Relaxed structures: Pt4Pd4Te15S

A second S atom was put on Te sites at different distances from the first, in S-doped PtPdTe4. All runs used one cell of 24 atoms, in which the atoms and the lattice relaxed.

Pt4Pd4Te15S (P3m1), relaxed in PBEsol (VASP):
{"group": "P3m1", "cell": {"a": 8.024, "c": 10.215}, "sites": [["Pd", "1c", "2/3", "1/3", 0.0015], ["Pd", "3d", 0.1667, 0.3335, 0.0002], ["Pt", "1c", "2/3", "1/3", 0.4995], ["Pt", "3d", 0.162, 0.324, 0.4962], ["S", "1a", 0, 0, 0.3936], ["Te", "1a", 0, 0, 0.8688], ["Te", "1b", "1/3", "2/3", 0.1324], ["Te", "1b", "1/3", "2/3", 0.6179], ["Te", "3d", 0.3321, 0.1661, 0.1343], ["Te", "3d", 0.3342, 0.1671, 0.6335], ["Te", "3d", 0.5004, 0.0008, 0.8677], ["Te", "3d", 0.5011, 0.0021, 0.3637]]}

Pt4Pd4Te15S (P3m1), relaxed in PBE (CP2K):
{"group": "P3m1", "cell": {"a": 8.138, "c": 10.845}, "sites": [["Pd", "1c", "2/3", "1/3", 0.0013], ["Pd", "3d", 0.1667, 0.3334, 0.0004], ["Pt", "1c", "2/3", "1/3", 0.4991], ["Pt", "3d", 0.1611, 0.3223, 0.4961], ["S", "1a", 0, 0, 0.4], ["Te", "1a", 0, 0, 0.8722], ["Te", "1b", "1/3", "2/3", 0.1292], ["Te", "1b", "1/3", "2/3", 0.6125], ["Te", "3d", 0.3335, 0.1667, 0.1311], ["Te", "3d", 0.3353, 0.1677, 0.6299], ["Te", "3d", 0.5005, 0.001, 0.8709], ["Te", "3d", 0.5016, 0.0031, 0.3668]]}

Pt2Pd2Te7S (Cm), close pair, relaxed in PBEsol (VASP):
{"group": "Cm", "cell": {"a": 13.793, "b": 7.952, "c": 10.203, "beta": 90.03}, "sites": [["Pd", "2a", 0.0003, 0, 0.0019], ["Pd", "2a", 0.4997, 0, 0.9981], ["Pd", "4b", 0.25, 0.2502, 0], ["Pt", "2a", 0.0051, 0.5, 0.4969], ["Pt", "2a", 0.4949, 0.5, 0.5031], ["Pt", "4b", 0.25, 0.2634, 0.5], ["S", "2a", 0.1661, 0.5, 0.3927], ["S", "2a", 0.3339, 0.5, 0.6073], ["Te", "2a", 0.1651, 0, 0.3775], ["Te", "2a", 0.1663, 0, 0.8669], ["Te", "2a", 0.167, 0.5, 0.8654], ["Te", "2a", 0.333, 0.5, 0.1347], ["Te", "2a", 0.3338, 0, 0.1331], ["Te", "2a", 0.335, 0, 0.6224], ["Te", "4b", 0.0827, 0.2503, 0.6378], ["Te", "4b", 0.0836, 0.2522, 0.1356], ["Te", "4b", 0.4163, 0.2522, 0.8644], ["Te", "4b", 0.4173, 0.2503, 0.3621]]}

Pt2Pd2Te7S (started in Cm), close pair, relaxed in PBE (CP2K):
{"group": "C2/m", "cell": {"a": 13.968, "b": 8.059, "c": 10.887, "beta": 90.04}, "sites": [["Pd", "4h", 0, 0.2498, 0.5], ["Pd", "4i", 0.2499, 0.5, 0.4985], ["Pt", "4g", 0, 0.2348, 0], ["Pt", "4i", 0.2438, 0, 0.0027], ["S", "4i", 0.0841, 0, 0.1001], ["Te", "4i", 0.0833, 0, 0.6309], ["Te", "4i", 0.0838, 0.5, 0.6294], ["Te", "4i", 0.0855, 0.5, 0.1174], ["Te", "8j", 0.1669, 0.2486, 0.3683], ["Te", "8j", 0.1681, 0.2502, 0.8651]]}

Pt2Pd2Te7S (Pm), middle pair, relaxed in PBEsol (VASP):
{"group": "Pm", "cell": {"a": 6.893, "b": 3.987, "c": 10.165, "beta": 90.24}, "sites": [["Pd", "1a", 0.9995, 0, 0.9993], ["Pd", "1b", 0.4987, 0.5, 0.9967], ["Pt", "1a", 0.0093, 0, 0.5087], ["Pt", "1b", 0.4913, 0.5, 0.5049], ["S", "1b", 0.1725, 0.5, 0.6133], ["Te", "1a", 0.3296, 0, 0.8604], ["Te", "1a", 0.3336, 0, 0.3653], ["Te", "1a", 0.6653, 0, 0.6407], ["Te", "1a", 0.6655, 0, 0.1325], ["Te", "1b", 0.1679, 0.5, 0.1319], ["Te", "1b", 0.8329, 0.5, 0.3819], ["Te", "1b", 0.8338, 0.5, 0.8642]]}

Pt2Pd2Te7S (Pm), middle pair, relaxed in PBE (CP2K):
{"group": "Pm", "cell": {"a": 6.982, "b": 4.039, "c": 10.849, "beta": 90.34}, "sites": [["Pd", "1a", 0.9993, 0, 0.9988], ["Pd", "1b", 0.4986, 0.5, 0.9968], ["Pt", "1a", 0.0111, 0, 0.5087], ["Pt", "1b", 0.4898, 0.5, 0.5056], ["S", "1b", 0.1742, 0.5, 0.6065], ["Te", "1a", 0.3307, 0, 0.8646], ["Te", "1a", 0.3349, 0, 0.3688], ["Te", "1a", 0.6645, 0, 0.6384], ["Te", "1a", 0.6653, 0, 0.1287], ["Te", "1b", 0.1681, 0.5, 0.1281], ["Te", "1b", 0.8316, 0.5, 0.3873], ["Te", "1b", 0.832, 0.5, 0.8676]]}

Pt2Pd2Te7S (P3m1), far pair, relaxed in PBEsol (VASP):
{"group": "P3m1", "cell": {"a": 7.969, "c": 10.172}, "sites": [["Pd", "1c", "2/3", "1/3", 0.0018], ["Pd", "3d", 0.1613, 0.3226, 0.995], ["Pt", "1c", "2/3", "1/3", 0.5014], ["Pt", "3d", 0.1618, 0.3235, 0.497], ["S", "1a", 0, 0, 0.3936], ["S", "1a", 0, 0, 0.8883], ["Te", "1b", "1/3", "2/3", 0.1179], ["Te", "1b", "1/3", "2/3", 0.6196], ["Te", "3d", 0.3317, 0.1658, 0.1356], ["Te", "3d", 0.3332, 0.1666, 0.6374], ["Te", "3d", 0.5011, 0.0022, 0.8645], ["Te", "3d", 0.5013, 0.0025, 0.363]]}

Pt2Pd2Te7S (P3m1), far pair, relaxed in PBE (CP2K):
{"group": "P3m1", "cell": {"a": 8.076, "c": 10.85}, "sites": [["Pd", "1c", "2/3", "1/3", 0.0005], ["Pd", "3d", 0.1605, 0.3209, 0.9952], ["Pt", "1c", "2/3", "1/3", 0.501], ["Pt", "3d", 0.1609, 0.3218, 0.497], ["S", "1a", 0, 0, 0.4009], ["S", "1a", 0, 0, 0.8969], ["Te", "1b", "1/3", "2/3", 0.1126], ["Te", "1b", "1/3", "2/3", 0.6138], ["Te", "3d", 0.3345, 0.1672, 0.1323], ["Te", "3d", 0.3354, 0.1677, 0.6332], ["Te", "3d", 0.5015, 0.0031, 0.8668], ["Te", "3d", 0.5019, 0.0038, 0.3669]]}
